Relaxed structures: Fe4Co3Ni

In Fe4Co3Ni, every Ni atom was replaced by Pd or Pt. Each began in the structure of Fe4Co3Ni, and the atoms and the lattice relaxed within its symmetry.

Fe4Co3Pd (P4/mmm), spin-polarized, relaxed in PBE (VASP):
{"group": "P4/mmm", "cell": {"a": 3.947, "c": 6.235}, "sites": [["Co", "1a", 0, 0, 0], ["Co", "1c", 0.5, 0.5, 0], ["Co", "1d", 0.5, 0.5, 0.5], ["Fe", "4i", 0, 0.5, 0.2342], ["Pd", "1b", 0, 0, 0.5]]}

Fe4Co3Pt (P4/mmm), spin-polarized, relaxed in PBE (VASP):
{"group": "P4/mmm", "cell": {"a": 3.951, "c": 6.25}, "sites": [["Co", "1a", 0, 0, 0], ["Co", "1c", 0.5, 0.5, 0], ["Co", "1d", 0.5, 0.5, 0.5], ["Fe", "4i", 0, 0.5, 0.2336], ["Pt", "1b", 0, 0, 0.5]]}

Fe4Co3Pt (P4/mmm), held on the lattice of Fe4Co3Ni, spin-polarized, relaxed in PBE (VASP):
{"group": "P4/mmm", "cell": {"a": 4.024, "c": 5.676}, "sites": [["Co", "1a", 0, 0, 0], ["Co", "1c", 0.5, 0.5, 0], ["Co", "1d", 0.5, 0.5, 0.5], ["Fe", "4i", 0, 0.5, 0.2337], ["Pt", "1b", 0, 0, 0.5]]}
